Tetragonal Rh4NiPtAl6 from first principles

Rh4NiPtAl6 was derived from Ru4CoPtAl6 (P4/mmm; itself made from RuAl by substitution) by replacing Ru by Rh, then replacing Co by Ni.

Method
The geometry is from PBEsol (VASP, 450 eV cutoff) under symmetry constraints. Values from the machine-learned potential PET-OMat-S follow a separate relaxation.

Computing times, on virtual CPUs of a shared Intel Xeon server
Method | k-points | One run
PBEsol (VASP) | 12×12×2 | 2.7 min on 2 CPUs
r2SCAN (VASP) | 12×12×2 | 9.3 min on 6 CPUs
PET-OMat-S | n/a | under 1 s on 1 CPU
One run is the wall time to compute the 12-atom cell from scratch, at fixed geometry with those k-points, plus any analysis of its bands, orbitals and charges, which differs between methods.

The properties listed below are for a state with no moment on Ni. The density of states is a broadened average over interpolated bands, and can be 20% or more from the value at the Fermi level itself.

Structure
The crystal is tetragonal (P4/mmm). Its primitive cell in fractional coordinates:
a, b, c = 2.934, 2.934, 18.298 Å; α, β, γ = 90°, 90°, 90°
Al 0 0 0.5914
Al 0 0 0.7587
Al 0 0 0.9244
Al 0 0 0.0756
Al 0 0 0.2414
Al 0 0 0.4086
Ni 0.5 0.5 0
Rh 0.5 0.5 0.6751
Rh 0.5 0.5 0.8419
Rh 0.5 0.5 0.1581
Rh 0.5 0.5 0.3249
Pt 0.5 0.5 0.5

Properties
Formation energy (eV/atom): PBEsol gives −0.984, PET-OMat-S gives −0.973
Volume per atom (Å³): PBEsol gives 13.13, PET-OMat-S gives 13.49
Bulk modulus (GPa): PET-OMat-S gives 182
Density of states within 0.4 eV of E_F (states/eV per atom): PBEsol gives 0.36

It has no band gap in PBEsol.

Stability
At 0 K, PET-OMat-S finds no imaginary vibration in a supercell of 48 atoms.